Relaxed structures: Sc5SbBi4

One point defect at a time was put into Sc5SbBi4: Bi vacancy (site 2 of 2); Bi interstitial; Cu interstitial. The perfect cell has 30 atoms. Its lattice was held, and the atoms relaxed.

A neutral Bi vacancy (site 2 of 2) in Sc5SbBi4 (Immm), 30-atom cell, relaxed in r2SCAN:
29
Lattice="4.2296 5.9846 0 8.4592 -5.9846 0 2.1148 2.9923 -10.5872" pbc="T T T"
Sc 8.46 -0.008 -8.52
Sc 12.688 0.008 -8.52
Bi 4.229 2.989 -8.466
Bi 8.46 2.995 -8.466
Sc 8.459 5.985 -8.519
Bi 12.689 2.992 -8.445
Bi 6.361 -0.019 -6.36
Bi 10.574 0 -6.356
Sc 2.141 2.99 -6.38
Sc 10.548 2.995 -6.38
Bi 6.328 6.003 -6.36
Sc 6.344 2.992 -6.341
Sc 4.23 0 -4.248
Sc 8.467 0.045 -4.249
Bi 4.201 3 -4.211
Bi 8.488 2.985 -4.211
Sc 4.221 5.94 -4.249
Bi 2.099 0.023 -2.137
Bi 6.36 -0.023 -2.137
Bi 10.574 0 -2.144
Sc 6.344 2.992 -2.056
Sc 6.304 -2.992 -2.011
Sc 2.155 2.992 -2.011
Sc 8.459 -5.971 -0.014
Sb 4.226 -2.99 0.001
Sb 8.459 -2.992 -0.029
Sc 4.23 0 -0.008
Sc 8.459 -0.014 -0.014
Sb 4.233 2.99 0.001

A neutral Bi vacancy (site 2 of 2) in Sc5SbBi4 (Immm), 30-atom cell, relaxed in PBEsol:
29
Lattice="4.181 5.9098 0 8.3621 -5.9098 0 2.0905 2.9549 -10.4571" pbc="T T T"
Sc 6.272 2.955 -10.455
Sc 8.361 -0.008 -8.422
Sc 12.545 0.008 -8.422
Bi 4.174 2.952 -8.354
Bi 8.369 2.957 -8.354
Sc 8.362 5.91 -8.431
Bi 12.543 2.955 -8.345
Bi 6.283 -0.014 -6.291
Bi 10.453 0 -6.287
Sc 2.104 2.95 -6.286
Sc 6.272 2.955 -6.261
Sc 10.439 2.959 -6.286
Bi 6.26 5.924 -6.291
Sc 4.181 0 -4.198
Sc 8.369 0.022 -4.2
Bi 8.386 2.94 -4.154
Bi 4.157 2.97 -4.154
Sc 4.174 5.887 -4.2
Bi 2.08 0.018 -2.109
Bi 6.283 -0.018 -2.109
Bi 10.453 0 -2.116
Sc 6.244 -2.953 -1.991
Sc 2.118 2.953 -1.991
Sc 6.272 2.955 -2.023
Sc 8.364 -5.896 -0.014
Sb 4.182 -2.954 -0.004
Sb 8.362 -2.955 -0.021
Sc 8.36 -0.013 -0.014
Sb 4.18 2.954 -0.004

A neutral Bi interstitial in Sc5SbBi4 (Immm), 30-atom cell, relaxed in r2SCAN:
31
Lattice="4.2296 5.9846 0 8.4592 -5.9846 0 2.1148 2.9923 -10.5872" pbc="T T T"
Sb 10.519 -0.031 -10.477
Sb 10.391 5.936 -10.374
Sb 6.417 5.972 -10.373
Bi 8.266 2.946 -8.687
Bi 4.313 2.975 -8.688
Bi 12.635 2.961 -8.536
Sc 8.395 -0.051 -8.443
Sc 12.644 -0.012 -8.443
Sc 8.405 5.953 -8.343
Sc 2.274 2.97 -6.803
Sc 10.306 2.953 -6.804
Sc 6.289 2.962 -6.533
Bi 6.296 -0.03 -6.352
Bi 10.519 -0.031 -6.39
Bi 6.285 5.953 -6.352
Sc 8.401 -0.23 -4.251
Sc 12.639 0.168 -4.251
Bi 9.837 -3.053 -4.199
Bi 6.968 -2.993 -4.2
Sc 4.176 -0.031 -4.242
Bi 8.133 2.887 -4.209
Bi 4.444 3.036 -4.209
Bi 2.041 -0.03 -2.14
Bi 6.309 -0.031 -2.139
Bi 10.519 -0.031 -2.104
Sc 6.289 2.962 -1.861
Sc 6.109 -3.03 -1.579
Sc 2.241 2.969 -1.58
Sc 4.175 -0.031 -0.189
Sc 8.408 -0.051 -0.057
Sc 12.631 -0.01 -0.057

A neutral Bi interstitial in Sc5SbBi4 (Immm), 30-atom cell, relaxed in PBEsol:
31
Lattice="4.181 5.9098 0 8.3621 -5.9098 0 2.0905 2.9549 -10.4571" pbc="T T T"
Sb 10.398 -0.031 -10.371
Sb 6.371 5.894 -10.206
Sb 10.245 5.865 -10.206
Bi 4.295 2.934 -8.622
Bi 8.14 2.914 -8.623
Sc 8.301 -0.056 -8.362
Sc 12.495 -0.006 -8.362
Bi 12.488 2.924 -8.394
Sc 8.308 5.879 -8.182
Sc 2.301 2.94 -6.731
Sc 10.132 2.907 -6.729
Sc 6.218 2.924 -6.471
Bi 6.25 -0.039 -6.254
Bi 10.398 -0.031 -6.327
Bi 6.184 5.887 -6.254
Sc 8.347 -0.155 -4.208
Sc 4.127 -0.029 -4.192
Sc 12.45 0.095 -4.208
Bi 9.734 -3.043 -4.146
Bi 6.885 -2.926 -4.146
Bi 8.027 2.861 -4.149
Bi 4.41 2.989 -4.149
Bi 1.982 -0.02 -2.14
Bi 6.271 -0.041 -2.14
Bi 10.398 -0.031 -2.076
Sc 6.218 2.924 -1.805
Sc 5.994 -3.002 -1.541
Sc 2.259 2.941 -1.54
Sc 4.127 -0.03 -0.259
Sc 8.32 -0.06 -0.037
Sc 12.476 -0.001 -0.036

A neutral Cu interstitial in Sc5SbBi4 (Immm), 30-atom cell, relaxed in r2SCAN:
31
Lattice="4.2296 5.9846 0 8.4592 -5.9846 0 2.1148 2.9923 -10.5872" pbc="T T T"
Sb 6.326 0.011 -10.575
Sb 10.594 0.017 -10.563
Sc 2.148 3.013 -10.583
Sc 6.333 3.005 -10.573
Sc 10.552 3.013 -10.569
Sb 6.344 5.999 -10.585
Sc 8.44 0.023 -8.545
Bi 4.229 3.009 -8.47
Bi 8.436 3.007 -8.48
Bi 12.713 3.012 -8.493
Sc 4.26 6.008 -8.535
Sc 8.448 6 -8.546
Sc 10.575 3.051 -6.455
Bi 6.32 0.016 -6.405
Bi 10.57 -0.038 -6.413
Sc 2.135 2.953 -6.36
Sc 6.327 2.985 -6.366
Bi 6.37 5.968 -6.388
Bi 8.512 -2.984 -4.211
Sc 4.242 0.015 -4.248
Sc 8.329 -0.04 -4.248
Cu 10.571 1.487 -4.231
Bi 4.23 2.969 -4.208
Bi 8.41 3.024 -4.212
Sc 4.339 5.903 -4.247
Bi 2.142 -0.023 -2.11
Bi 6.321 0.004 -2.094
Bi 10.569 -0.049 -2.074
Sc 6.346 -2.954 -1.955
Sc 2.131 2.947 -2.034
Sc 6.331 2.977 -2.03

A neutral Cu interstitial in Sc5SbBi4 (Immm), 30-atom cell, relaxed in PBEsol:
31
Lattice="4.181 5.9098 0 8.3621 -5.9098 0 2.0905 2.9549 -10.4571" pbc="T T T"
Sc 2.128 2.975 -10.454
Sb 6.273 5.924 -10.453
Sb 6.25 0.012 -10.449
Sb 10.474 0.017 -10.43
Sc 6.261 2.968 -10.441
Sc 10.425 2.977 -10.434
Sc 8.339 0.025 -8.451
Bi 4.183 2.974 -8.366
Bi 8.334 2.972 -8.37
Bi 12.57 2.976 -8.39
Sc 4.214 5.934 -8.435
Sc 8.352 5.927 -8.449
Sc 10.456 3.012 -6.371
Bi 6.246 0.018 -6.334
Bi 10.447 -0.043 -6.348
Sc 2.114 2.913 -6.284
Sc 6.249 2.949 -6.282
Bi 6.3 5.893 -6.315
Bi 8.426 -2.941 -4.155
Sc 4.195 0.018 -4.199
Sc 8.234 -0.032 -4.199
Cu 10.451 1.468 -4.179
Bi 4.178 2.933 -4.15
Bi 8.307 2.994 -4.156
Sc 4.288 5.834 -4.197
Bi 2.121 -0.028 -2.086
Bi 6.246 0.001 -2.068
Bi 10.445 -0.059 -2.041
Sc 2.109 2.902 -1.998
Sc 6.254 2.936 -2
Sc 6.276 -2.923 -1.929
